Computed properties of NaFeSe2 (I-4m2)

This crystal was built from KMnTe2 (I-4m2) by replacing Te by Se, then replacing K by Na, then replacing Mn by Fe.

How was it computed?
We optimised the atoms and lattice with plane-wave PBEsol in our DFT code, keeping the symmetry. We then ran LDA+SOC (VASP) on the result. For comparison we relaxed it with the hybrid HSE06 (our DFT code).

Computing times, on virtual CPUs of a shared Intel Xeon server
Method | k-points | One run
PBEsol (our DFT code) | 9×9×9 | 4.2 min on 1 CPU
LDA+SOC (VASP) | 9×9×9 | not given
HSE06 (our DFT code) | 7×7×7 | 4.8 min on 6 CPUs
RPA@PBEsol (VASP) | n/a | not given
PBEsol+DMFT (w2dynamics) | 10×10×10 | not given
One run is the wall time to compute the 4-atom cell from scratch, at fixed geometry with those k-points, plus any analysis of its bands, orbitals and charges, which differs between methods. The RPA's time for a cell covers about twenty starts of its program, on the primitive cell and several k-meshes, which count as one run. DMFT's k-points and times are for primitive cells, which can have fewer atoms, and one run covers its bands and all the iterations of its loop.

PBEsol: This metal's shear constants change too much with the k-mesh or smearing to give. HSE06 tends to make a metal's bands too wide and its moments too large, so a GGA is often nearer to measurement. Bulk NaFeSe2 was computed with parallel spins. At its relaxed geometry under PBEsol, the lower of two antiparallel starts ends about 315 meV per magnetic atom lower, so the moment, gap and stability given are not the ground state's.

Where are the atoms?
The crystal is tetragonal (I-4m2). Its primitive cell in POSCAR format:
NaFeSe2
1.0
0 -3.8101 0
-3.8101 0 0
1.9051 -1.9051 -5.657
Na Fe Se
1 1 2
Direct
0 0 0
0.25 0.25 0.5
0.3554 0.6446 0.2891
0.6446 0.3554 0.7109

What does the calculation predict?
Property | Method and value
Formation energy (eV/atom) | PBEsol gives −0.407
Spin moment per atom (μB) | PBEsol gives 0.40, HSE06 gives 0.75, LDA+SOC gives 0.11
Volume per atom (Å³) | PBEsol gives 20.53
Bulk modulus (GPa) | PBEsol gives 32

It has no band gap in PBEsol, and the states at the Fermi level are mainly Fe d and Se p. It has none in HSE06 either. The machine-learned potential MACE-MPA-0 disagrees on the volume per atom, giving 22.57 Å³. r2SCAN in our DFT code has no result, as it relaxes the crystal to another structure. Dynamical mean-field theory (PBEsol+DMFT in w2dynamics; U = 6.6 eV and J = 0.82 eV on Fe d; a static U of 3 eV on Se p) describes the paramagnet at 600 K. Such results depend on U and J, and some true Mott insulators stay metals. The paramagnet is a metal whose quasiparticles are damped, so its mass enhancement is rough. It has a mass enhancement of 3.5 and unscreened d moments of up to 1.9 μB.

What is known of its stability?
At 0 K, the machine-learned potential MACE-MPA-0 finds almost no stiffness against one strain. The RPA's numerical error is about 5 meV per atom in a crystal with a clear gap and 15 in one without (40 in a magnetic metal), or at times three times that, so it doesn't resolve smaller differences. Its formation energies count from magnetic elements whose own energies can be 0.1 to 0.2 eV per atom off. In RPA@PBEsol (VASP), at the PBEsol geometry and so with some strain energy, this crystal's formation energy from the elements is −0.439 eV/atom.